BaRuN (P42/mmc)

BaRuN was derived from BaPtN (P42/mmc) by replacing Pt by Ru.

Method
Our DFT code relaxed the cell in r2SCAN, with our DFT code's soft PAW datasets, plane waves to 500 eV, Gaussian smearing of 0.1 eV. That geometry also served for optB86b-vdW (VASP). A copy was also relaxed with PBEsol (our DFT code) and the machine-learned potential MACE-MPA-0.

Computing times, on virtual CPUs of a shared AMD EPYC server
Method | k-points | One run
r2SCAN (our DFT code) | 9×9×4 | 48 s on 1 CPU
r2SCAN (VASP) | 9×9×4 | not given
PBEsol (our DFT code) | 9×9×4 | 24 s on 1 CPU
optB86b-vdW (VASP) | 9×9×4 | not given
r2SCAN+SOC (our DFT code) | 9×9×4 | 2.1 min on 2 CPUs
MS-B86bl (VASP) | 9×9×4 | not given
HSE06 (our DFT code) | 7×7×3 | 39 s on 2 CPUs
MACE-MPA-0 | n/a | under 1 s on 1 CPU
PBEsol+DMFT (w2dynamics) | 10×10×4 | not given
One run is the wall time to compute the 6-atom cell from scratch, at fixed geometry with those k-points, plus any analysis of its bands, orbitals and charges, which differs between methods. DMFT's k-points and times are for primitive cells, which can have fewer atoms, and one run covers its bands and all the iterations of its loop.

A machine-learned potential finds that this structure, once disturbed, distorts and gains at least 63 meV per atom. The density of states is a broadened average over interpolated bands, and can be 20% or more from the value at the Fermi level itself.

Structure
data_BaRuN
_symmetry_space_group_name_H-M 'P42/mmc'
_symmetry_Int_Tables_number 131
_cell_length_a 3.762
_cell_length_b 3.762
_cell_length_c 8.849
_cell_angle_alpha 90
_cell_angle_beta 90
_cell_angle_gamma 90
loop_
_atom_site_label
_atom_site_fract_x
_atom_site_fract_y
_atom_site_fract_z
N1 0 0.5 0
Ba1 0 0 0.25
Ru1 0.5 0.5 0

Stability
At 0 K, PBEsol finds no imaginary vibration at the zone centre, though MACE-MPA-0 finds it unstable, with imaginary vibration in a supercell of 24 atoms (down to 63i cm⁻¹).

Properties
Formation energy (eV/atom): r2SCAN gives −0.326, PBEsol gives −0.261, MACE-MPA-0 gives −0.174
Volume per atom (Å³): r2SCAN gives 20.87, PBEsol gives 20.24, MACE-MPA-0 gives 21.13
Bulk modulus (GPa): PBEsol gives 104, MACE-MPA-0 gives 61
Density of states at E_F (states/eV per atom): r2SCAN gives 0.42, PBEsol gives 0.49, optB86b-vdW gives 0.49
Shear modulus (GPa): PBEsol gives 47, MACE-MPA-0 gives 25
Debye temperature from elasticity (K): PBEsol gives 318, MACE-MPA-0 gives 233
Highest phonon at Γ (cm⁻¹): PBEsol gives 705, MACE-MPA-0 gives 490

It has no band gap in r2SCAN. It has none in HSE06 either. Dynamical mean-field theory (PBEsol+DMFT in w2dynamics; U = 4.8 eV and J = 0.62 eV on Ru d; a static U of 6 eV on N p) describes the paramagnet at 600 K. Such results depend on U and J, and some true Mott insulators stay metals. The paramagnet is a Fermi liquid. It has a mass enhancement of 1.6 and no large unscreened d moment.